Relaxed structures: CdCu3O4

One point defect at a time was put into CdCu3O4: O vacancy (site 3 of 4); Cu vacancy (site 3 of 3). The perfect cell has 32 atoms. Its lattice was held, and the atoms relaxed.

CdCu3O4 (P3m1), spin-polarized, relaxed in PBE:
{"group": "P3m1", "cell": {"a": 3.267, "c": 11.075}, "sites": [["Cd", "1a", 0, 0, 0.2603], ["Cu", "1a", 0, 0, 0.7512], ["Cu", "1c", "2/3", "1/3", 0.516], ["Cu", "1c", "2/3", "1/3", 0.9879], ["O", "1a", 0, 0, 0.4609], ["O", "1a", 0, 0, 0.9268], ["O", "1c", "2/3", "1/3", 0.1625], ["O", "1c", "2/3", "1/3", 0.695]]}

A neutral O vacancy (site 3 of 4) in CdCu3O4 (P3m1), 32-atom cell, relaxed in PBE:
{"group": "P3m1", "cell": {"a": 6.533, "c": 11.075}, "sites": [["Cd", "1a", 0, 0, 0.2616], ["Cd", "3d", 0.0002, 0.5001, 0.2629], ["Cu", "1a", 0, 0, 0.7159], ["Cu", "1b", "1/3", "2/3", 0.5156], ["Cu", "1b", "1/3", "2/3", 0.9927], ["Cu", "3d", 0.0048, 0.5024, 0.7488], ["Cu", "3d", 0.3366, 0.1683, 0.512], ["Cu", "3d", 0.3972, 0.1986, 0.9966], ["O", "1a", 0, 0, 0.4615], ["O", "1b", "1/3", "2/3", 0.1643], ["O", "1b", "1/3", "2/3", 0.6946], ["O", "3d", 0.0005, 0.5003, 0.4617], ["O", "3d", 0.009, 0.5045, 0.9247], ["O", "3d", 0.332, 0.166, 0.1641], ["O", "3d", 0.3353, 0.1676, 0.6992]]}

A neutral Cu vacancy (site 3 of 3) in CdCu3O4 (P3m1), 32-atom cell, spin-polarized, relaxed in PBE:
{"group": "P3m1", "cell": {"a": 6.533, "c": 11.075}, "sites": [["Cd", "1c", "2/3", "1/3", 0.2616], ["Cd", "3d", 0.1661, 0.3322, 0.2611], ["Cu", "1a", 0, 0, 0.9878], ["Cu", "1c", "2/3", "1/3", 0.7506], ["Cu", "3d", 0.0014, 0.5007, 0.9883], ["Cu", "3d", 0.006, 0.503, 0.5143], ["Cu", "3d", 0.1646, 0.3291, 0.748], ["O", "1a", 0, 0, 0.1624], ["O", "1a", 0, 0, 0.721], ["O", "1c", "2/3", "1/3", 0.4629], ["O", "1c", "2/3", "1/3", 0.9258], ["O", "3d", 0.1677, 0.3353, 0.9276], ["O", "3d", 0.1843, 0.3686, 0.4549], ["O", "3d", 0.5001, 0.0002, 0.6952], ["O", "3d", 0.5006, 0.0013, 0.1619]]}
